Monoclinic SnGeSb2Te2Se3 from first principles

SnGeSb2Te2Se3 was derived from SnGeSb2Te5 (Cm; itself made from Ge2Sb2Te5 by substitution) by replacing 60% of the Te by Se in an ordered pattern.

Method
The geometry is from PBE (VASP, 500 eV cutoff) under symmetry constraints. Values from the machine-learned potential MACE-MPA-0 follow a separate relaxation.

Computing times, on virtual CPUs of a shared server
Method | k-points | One run
PBE (VASP) | 5×5×4 | 5.4 min on 1 CPU
r2SCAN (VASP) | 5×5×4 | 2.7 min on 12 CPUs
HSE06 (VASP) | 3×3×2 | 6.5 min on 6 CPUs
MACE-MPA-0 | n/a | under 1 s on 1 CPU
One run is the wall time to compute the 9-atom cell from scratch, at fixed geometry with those k-points, plus any analysis of its bands, orbitals and charges, which differs between methods.

Properties
Property | PBE | MACE-MPA-0
Formation energy (eV/atom) | −0.196 | −0.205
Volume per atom (Å³) | 30.28 | 30.61

It has no band gap in PBE.

Stability
At 0 K, MACE-MPA-0 finds it unstable, with imaginary vibration at the zone centre (down to 66i cm⁻¹). Its PBE energy of mixing from SnGeSb2Te5 and SnGeSb2Se5 in the Cm structure is +5 meV/atom.

Structure
The crystal is monoclinic (Cm). Its primitive cell in POSCAR format:
SnGeSb2Te2Se3
1.0
-4.7303 -3.0158 -4.796
-4.7303 3.0158 -4.796
9.4629 0 0.0416
Ge Sn Sb Te Se
1 1 2 2 3
Direct
0.2654 0.2654 0.1776
0.487 0.487 0.0104
0.115 0.115 0.4379
0.8905 0.8905 0.5801
0.412 0.412 0.5934
0.7997 0.7997 0.1882
0.1954 0.1954 0.7853
0.0159 0.0159 0.0118
0.6191 0.6191 0.4153

Sn has 4 Se at 2.86 to 3.04 and 2 Te at 3.25 to 3.31 Å; Ge has 1 Se at 2.51 and 3 Te at 2.90 to 3.04 Å.